Relaxed structures: In

In pure In, every In atom was replaced by Al, Ga or Ag. Each began in the structure of In, and the atoms and the lattice relaxed within its symmetry.

In (Pm-3n), relaxed in r2SCAN (our DFT code):
{"group": "Pm-3n", "cell": {"a": 6.002}, "sites": [["In", "2a", 0, 0, 0], ["In", "6c", 0, 0.5, 0.25]]}

In (Pm-3n), relaxed in PBEsol (our DFT code):
{"group": "Pm-3n", "cell": {"a": 5.941}, "sites": [["In", "2a", 0, 0, 0], ["In", "6c", 0, 0.5, 0.25]]}

In (Pm-3n), relaxed in rMS-RPBEl (VASP):
{"group": "Pm-3n", "cell": {"a": 6.006}, "sites": [["In", "2a", 0, 0, 0], ["In", "6c", 0, 0.5, 0.25]]}

In (Pm-3n), relaxed in HSE06 (our DFT code):
{"group": "Pm-3n", "cell": {"a": 6.032}, "sites": [["In", "2a", 0, 0, 0], ["In", "6c", 0, 0.5, 0.25]]}

Al (Pm-3n), relaxed in r2SCAN (our DFT code):
{"group": "Pm-3n", "cell": {"a": 5.077}, "sites": [["Al", "2a", 0, 0, 0], ["Al", "6c", 0, 0.5, 0.25]]}

Al (Pm-3n), relaxed in PBEsol (our DFT code):
{"group": "Pm-3n", "cell": {"a": 5.104}, "sites": [["Al", "2a", 0, 0, 0], ["Al", "6c", 0, 0.5, 0.25]]}

Al (Pm-3n), relaxed in rMS-RPBEl (VASP):
{"group": "Pm-3n", "cell": {"a": 5.145}, "sites": [["Al", "2a", 0, 0, 0], ["Al", "6c", 0, 0.5, 0.25]]}

Al (Pm-3n), relaxed in HSE06 (our DFT code):
{"group": "Pm-3n", "cell": {"a": 5.114}, "sites": [["Al", "2a", 0, 0, 0], ["Al", "6c", 0, 0.5, 0.25]]}

Ga (Pm-3n), unstable to distortion according to a learned potential, relaxed in r2SCAN (our DFT code):
{"group": "Pm-3n", "cell": {"a": 5.271}, "sites": [["Ga", "2a", 0, 0, 0], ["Ga", "6c", 0, 0.5, 0.25]]}

Ga (Pm-3n), unstable to distortion according to a learned potential, relaxed in PBEsol (our DFT code):
{"group": "Pm-3n", "cell": {"a": 5.253}, "sites": [["Ga", "2a", 0, 0, 0], ["Ga", "6c", 0, 0.5, 0.25]]}

Ga (Pm-3n), unstable to distortion according to a learned potential, relaxed in rMS-RPBEl (VASP):
{"group": "Pm-3n", "cell": {"a": 5.259}, "sites": [["Ga", "2a", 0, 0, 0], ["Ga", "6c", 0, 0.5, 0.25]]}

Ga (Pm-3n), unstable to distortion according to a learned potential, relaxed in HSE06 (our DFT code):
{"group": "Pm-3n", "cell": {"a": 5.326}, "sites": [["Ga", "2a", 0, 0, 0], ["Ga", "6c", 0, 0.5, 0.25]]}

Ag (Pm-3n), unstable to distortion according to a learned potential, relaxed in r2SCAN (our DFT code):
{"group": "Pm-3n", "cell": {"a": 5.226}, "sites": [["Ag", "2a", 0, 0, 0], ["Ag", "6c", 0, 0.5, 0.25]]}

Ag (Pm-3n), unstable to distortion according to a learned potential, relaxed in PBEsol (our DFT code):
{"group": "Pm-3n", "cell": {"a": 5.162}, "sites": [["Ag", "2a", 0, 0, 0], ["Ag", "6c", 0, 0.5, 0.25]]}

Ag (Pm-3n), unstable to distortion according to a learned potential, relaxed in rMS-RPBEl (VASP):
{"group": "Pm-3n", "cell": {"a": 5.227}, "sites": [["Ag", "2a", 0, 0, 0], ["Ag", "6c", 0, 0.5, 0.25]]}

Ag (Pm-3n), unstable to distortion according to a learned potential, relaxed in HSE06 (our DFT code):
{"group": "Pm-3n", "cell": {"a": 5.27}, "sites": [["Ag", "2a", 0, 0, 0], ["Ag", "6c", 0, 0.5, 0.25]]}
